Relaxed structures: Ta2VB4

In Ta2VB4, every Ta atom was replaced by Zr, Nb or W. Each began in the structure of Ta2VB4, and the atoms and the lattice relaxed within its symmetry.

Ta2VB4 (Immm), relaxed in SOGGA (VASP):
{"group": "Immm", "cell": {"a": 3.071, "b": 3.199, "c": 13.783}, "sites": [["B", "4i", 0, 0, 0.3707], ["B", "4j", 0, 0.5, 0.0618], ["Ta", "4i", 0, 0, 0.1838], ["V", "2b", 0, 0.5, 0.5]]}

Ta2VB4 (Immm), relaxed in HSEsol (our DFT code):
{"group": "Immm", "cell": {"a": 3.063, "b": 3.191, "c": 13.735}, "sites": [["B", "4i", 0, 0, 0.3709], ["B", "4j", 0, 0.5, 0.0615], ["Ta", "4i", 0, 0, 0.1836], ["V", "2b", 0, 0.5, 0.5]]}

Zr2VB4 (Immm), relaxed in PBEsol (our DFT code):
{"group": "Immm", "cell": {"a": 3.106, "b": 3.316, "c": 14.664}, "sites": [["B", "4i", 0, 0, 0.384], ["B", "4j", 0, 0.5, 0.0588], ["V", "2b", 0, 0.5, 0.5], ["Zr", "4i", 0, 0, 0.1792]]}

Zr2VB4 (Immm), relaxed in SOGGA (VASP):
{"group": "Immm", "cell": {"a": 3.107, "b": 3.307, "c": 14.629}, "sites": [["B", "4i", 0, 0, 0.3834], ["B", "4j", 0, 0.5, 0.0589], ["V", "2b", 0, 0.5, 0.5], ["Zr", "4i", 0, 0, 0.1794]]}

Zr2VB4 (Immm), relaxed in HSEsol (our DFT code):
{"group": "Immm", "cell": {"a": 3.106, "b": 3.312, "c": 14.579}, "sites": [["B", "4i", 0, 0, 0.3839], ["B", "4j", 0, 0.5, 0.0585], ["V", "2b", 0, 0.5, 0.5], ["Zr", "4i", 0, 0, 0.1788]]}

Nb2VB4 (Immm), relaxed in PBEsol (our DFT code):
{"group": "Immm", "cell": {"a": 3.078, "b": 3.205, "c": 13.836}, "sites": [["B", "4i", 0, 0, 0.372], ["B", "4j", 0, 0.5, 0.0617], ["Nb", "4i", 0, 0, 0.1836], ["V", "2b", 0, 0.5, 0.5]]}

Nb2VB4 (Immm), relaxed in SOGGA (VASP):
{"group": "Immm", "cell": {"a": 3.077, "b": 3.194, "c": 13.81}, "sites": [["B", "4i", 0, 0, 0.3715], ["B", "4j", 0, 0.5, 0.0619], ["Nb", "4i", 0, 0, 0.1837], ["V", "2b", 0, 0.5, 0.5]]}

Nb2VB4 (Immm), relaxed in HSEsol (our DFT code):
{"group": "Immm", "cell": {"a": 3.069, "b": 3.187, "c": 13.765}, "sites": [["B", "4i", 0, 0, 0.3718], ["B", "4j", 0, 0.5, 0.0615], ["Nb", "4i", 0, 0, 0.1835], ["V", "2b", 0, 0.5, 0.5]]}

W2VB4 (Immm), relaxed in PBEsol (our DFT code):
{"group": "Immm", "cell": {"a": 3.037, "b": 3.095, "c": 13.701}, "sites": [["B", "4i", 0, 0, 0.3692], ["B", "4j", 0, 0.5, 0.0625], ["V", "2b", 0, 0.5, 0.5], ["W", "4i", 0, 0, 0.185]]}

W2VB4 (Immm), relaxed in SOGGA (VASP):
{"group": "Immm", "cell": {"a": 3.036, "b": 3.088, "c": 13.686}, "sites": [["B", "4i", 0, 0, 0.369], ["B", "4j", 0, 0.5, 0.0625], ["V", "2b", 0, 0.5, 0.5], ["W", "4i", 0, 0, 0.1851]]}

W2VB4 (Immm), relaxed in HSE06 (our DFT code):
{"group": "Immm", "cell": {"a": 3.041, "b": 3.096, "c": 13.661}, "sites": [["B", "4i", 0, 0, 0.3692], ["B", "4j", 0, 0.5, 0.0625], ["V", "2b", 0, 0.5, 0.5], ["W", "4i", 0, 0, 0.1851]]}

W2VB4 (Immm), relaxed in HSEsol (our DFT code):
{"group": "Immm", "cell": {"a": 3.029, "b": 3.076, "c": 13.611}, "sites": [["B", "4i", 0, 0, 0.3692], ["B", "4j", 0, 0.5, 0.0625], ["V", "2b", 0, 0.5, 0.5], ["W", "4i", 0, 0, 0.1852]]}

Zr2VB4 (Immm), held on the lattice of Ta2VB4, relaxed in r2SCAN (our DFT code):
{"group": "Immm", "cell": {"a": 3.08, "b": 3.226, "c": 13.824}, "sites": [["B", "4i", 0, 0, 0.3803], ["B", "4j", 0, 0.5, 0.0597], ["V", "2b", 0, 0.5, 0.5], ["Zr", "4i", 0, 0, 0.1819]]}

Zr2VB4 (Immm), held on the lattice of Ta2VB4, relaxed in PBEsol (our DFT code):
{"group": "Immm", "cell": {"a": 3.071, "b": 3.207, "c": 13.79}, "sites": [["B", "4i", 0, 0, 0.38], ["B", "4j", 0, 0.5, 0.06], ["V", "2b", 0, 0.5, 0.5], ["Zr", "4i", 0, 0, 0.1822]]}

Zr2VB4 (Immm), held on the lattice of Ta2VB4, relaxed in SOGGA (VASP):
{"group": "Immm", "cell": {"a": 3.071, "b": 3.199, "c": 13.784}, "sites": [["B", "4i", 0, 0, 0.3797], ["B", "4j", 0, 0.5, 0.0601], ["V", "2b", 0, 0.5, 0.5], ["Zr", "4i", 0, 0, 0.1823]]}

Zr2VB4 (Immm), held on the lattice of Ta2VB4, relaxed in HSEsol (our DFT code):
{"group": "Immm", "cell": {"a": 3.063, "b": 3.191, "c": 13.735}, "sites": [["B", "4i", 0, 0, 0.3803], ["B", "4j", 0, 0.5, 0.0597], ["V", "2b", 0, 0.5, 0.5], ["Zr", "4i", 0, 0, 0.1817]]}
